Relaxed structures: Hf2Ti3Ge4

Films of Hf2Ti3Ge4 with (010) faces were cut to different thicknesses. Each has the bulk's composition, and bare surfaces. Indices refer to the conventional cell of the ordered crystal (P21/c). The in-plane lattice was held at the bulk's, and all atoms relaxed.

Hf2Ti3Ge4 (P21/c), relaxed in PBEsol:
{"group": "P2_1/c", "cell": {"a": 6.859, "b": 6.846, "c": 6.698, "beta": 110.0}, "sites": [["Ge", "4e", 0.0094, 0.6329, 0.137], ["Ge", "4e", 0.4186, 0.0368, 0.151], ["Hf", "4e", 0.3121, 0.6715, 0.9425], ["Ti", "2a", 0, 0, 0], ["Ti", "4e", 0.2498, 0.1741, 0.7554]]}

The (010) surface of Hf2Ti3Ge4 (P21/c), 3.4 Å film, relaxed in r2SCAN:
9
Lattice="6.7432 -0.0016 0 -2.3627 6.4936 0 0 0 15.3823" pbc="T T F"
Ge 5.86 0.047 6.558
Ti 1.316 1.353 6.707
Hf -1.398 4.574 6.919
Ge 1.018 3.841 7.642
Ti 3.372 -0.001 7.691
Ge 3.363 2.651 7.741
Hf 5.779 1.918 8.464
Ti 3.065 5.139 8.675
Ge -1.48 6.445 8.824

The (010) surface of Hf2Ti3Ge4 (P21/c), 3.4 Å film, relaxed in PBEsol:
9
Lattice="6.6982 0 0 -2.3454 6.4456 0 0 0 15.3823" pbc="T T F"
Ge 5.655 0.005 6.387
Ti 1.232 1.231 6.733
Hf -1.395 4.626 6.986
Ge 1.056 3.785 7.554
Ti 3.349 0 7.691
Ge 3.297 2.66 7.829
Hf 5.748 1.82 8.396
Ti 3.121 5.214 8.649
Ge -1.302 6.441 8.995

The (010) surface of Hf2Ti3Ge4 (P21/c), 6.8 Å film, relaxed in r2SCAN:
18
Lattice="6.7432 -0.0016 0 -2.3627 6.4936 0 0 0 18.8051" pbc="T T F"
Ti 1.21 1.481 6.589
Ge 5.816 0.084 6.785
Hf -1.309 4.621 6.842
Ge 3.496 2.62 7.2
Ti 0.947 6.483 7.658
Ge 0.996 3.728 7.829
Ge 0.858 0.072 8.694
Hf 5.621 2.067 8.947
Ti 3.257 4.811 8.872
Hf 2.25 2.068 9.858
Ti -0.114 4.812 9.933
Ge 4.229 0.071 10.111
Ge 4.368 3.727 10.976
Ti 4.319 6.482 11.148
Ge 0.124 2.621 11.605
Ge 2.444 0.085 12.021
Hf 2.063 4.62 11.963
Ti 4.582 1.481 12.216

The (010) surface of Hf2Ti3Ge4 (P21/c), 6.8 Å film, relaxed in PBEsol:
18
Lattice="6.6982 0 0 -2.3454 6.4456 0 0 0 18.8051" pbc="T T F"
Ti 1.194 1.459 6.598
Ge 5.752 0.087 6.802
Hf -1.289 4.598 6.858
Ge 3.468 2.598 7.221
Ti 0.928 6.434 7.668
Ge 1.012 3.701 7.836
Ge 0.851 0.075 8.705
Hf 5.591 2.059 8.947
Ti 3.253 4.77 8.882
Hf 2.242 2.059 9.858
Ti -0.097 4.77 9.923
Ge 4.2 0.075 10.1
Ge 4.362 3.701 10.969
Ti 4.277 6.434 11.137
Ge 0.119 2.598 11.584
Hf 2.06 4.598 11.948
Ge 2.403 0.087 12.003
Ti 4.543 1.459 12.207

The (010) surface of Hf2Ti3Ge4 (P21/c), 10.3 Å film, relaxed in r2SCAN:
27
Lattice="6.7432 -0.0016 0 -2.3627 6.4936 0 0 0 22.2279" pbc="T T F"
Ti 1.259 1.493 6.555
Ge 5.854 0.095 6.736
Hf -1.268 4.629 6.828
Ge 3.524 2.627 7.189
Ti 3.356 0.005 7.681
Ge 1.012 3.71 7.836
Ge 0.889 0.099 8.656
Ti 3.27 4.862 8.806
Hf 5.616 2.037 8.902
Hf 2.277 2.049 9.893
Ti -0.119 4.844 9.891
Ge 4.274 0.033 10.207
Ge 4.314 3.78 10.851
Ti 0 0 11.114
Ge 0.067 2.712 11.377
Ge 0.106 6.459 12.021
Ti 4.5 1.648 12.337
Hf 2.103 4.443 12.335
Hf -1.235 4.455 13.326
Ti 1.111 1.63 13.422
Ge 3.492 6.393 13.572
Ge 3.369 2.782 14.392
Ti 1.024 6.487 14.547
Ge 0.856 3.865 15.038
Hf 5.649 1.863 15.4
Ge -1.473 6.397 15.491
Ti 3.122 4.999 15.673

The (010) surface of Hf2Ti3Ge4 (P21/c), 10.3 Å film, relaxed in PBEsol:
27
Lattice="6.6982 0 0 -2.3454 6.4456 0 0 0 22.2279" pbc="T T F"
Ti 1.236 1.468 6.572
Ge 5.786 0.095 6.759
Hf -1.254 4.6 6.85
Ge 3.486 2.601 7.227
Ti 3.32 0 7.706
Ge 1.015 3.679 7.862
Ge 0.876 0.099 8.673
Ti 3.25 4.82 8.818
Hf 5.581 2.029 8.912
Hf 2.258 2.033 9.906
Ti -0.112 4.81 9.9
Ge 4.249 0.037 10.208
Ge 4.294 3.757 10.851
Ti 0 0 11.114
Ge 0.059 2.688 11.377
Ge 0.104 6.409 12.02
Ti 4.465 1.635 12.328
Hf 2.094 4.413 12.322
Hf -1.228 4.417 13.315
Ti 1.103 1.626 13.41
Ge 3.477 6.347 13.555
Ge 3.337 2.766 14.366
Ti 3.378 0 14.522
Ge 0.867 3.844 15.001
Hf 5.607 1.845 15.378
Ge -1.433 6.351 15.469
Ti 3.116 4.977 15.656

The (010) surface of Hf2Ti3Ge4 (P21/c), 13.7 Å film, relaxed in r2SCAN:
36
Lattice="6.7432 -0.0016 0 -2.3627 6.4936 0 0 0 25.6508" pbc="T T F"
Ti 1.234 1.481 6.543
Ge 5.832 0.087 6.722
Hf -1.286 4.636 6.818
Ge 3.499 2.623 7.19
Ti 3.341 0.001 7.674
Ge 1.001 3.706 7.811
Ge 0.869 0.101 8.654
Ti 3.261 4.855 8.797
Hf 5.601 2.034 8.885
Hf 2.259 2.045 9.893
Ti -0.135 4.837 9.863
Ge 4.263 0.027 10.185
Ge 4.322 3.777 10.841
Ti 6.723 0.001 11.124
Ge 0.045 2.721 11.36
Ge 0.089 6.429 11.999
Ti 4.489 1.613 12.291
Hf 2.114 4.467 12.296
Ti 1.118 1.614 13.359
Hf -1.258 4.468 13.355
Ge 3.461 6.428 13.652
Ge 3.417 2.72 14.29
Ti 3.352 0.001 14.527
Ge 0.951 3.777 14.81
Ge 0.891 0.028 15.466
Hf 5.631 2.045 15.758
Ti 3.237 4.836 15.788
Hf 2.229 2.035 16.765
Ti -0.111 4.856 16.853
Ge 4.241 0.1 16.997
Ge 4.373 3.705 17.84
Ti 6.713 0 17.977
Ge 0.127 2.624 18.461
Hf 2.085 4.635 18.833
Ge 2.46 0.088 18.928
Ti 4.606 1.48 19.108

The (010) surface of Hf2Ti3Ge4 (P21/c), 13.7 Å film, relaxed in PBEsol:
36
Lattice="6.6982 0 0 -2.3454 6.4456 0 0 0 25.6508" pbc="T T F"
Ti 1.215 1.458 6.573
Ge 5.767 0.087 6.759
Hf -1.269 4.608 6.854
Ge 3.465 2.599 7.236
Ti 0.961 6.443 7.712
Ge 1.009 3.676 7.848
Ge 0.858 0.103 8.684
Ti 3.244 4.812 8.821
Hf 5.569 2.029 8.907
Hf 2.245 2.032 9.917
Ti -0.124 4.805 9.882
Ge 4.241 0.032 10.196
Ge 4.306 3.758 10.856
Ti 6.679 0.004 11.138
Ge 0.043 2.7 11.374
Ge 0.091 6.381 12.005
Ti 4.463 1.602 12.291
Hf 2.105 4.435 12.295
Ti 1.114 1.602 13.36
Hf -1.244 4.435 13.355
Ge 3.44 6.381 13.646
Ge 3.392 2.7 14.277
Ti 3.33 0.004 14.513
Ge 0.957 3.758 14.795
Ge 0.892 0.032 15.454
Hf 5.594 2.032 15.733
Ti 3.225 4.805 15.769
Hf 2.22 2.029 16.743
Ti -0.105 4.812 16.829
Ge 4.207 0.103 16.967
Ge 4.358 3.676 17.803
Ti 4.311 6.443 17.939
Ge 0.116 2.599 18.415
Hf 2.08 4.608 18.797
Ge 2.418 0.087 18.892
Ti 4.564 1.458 19.077
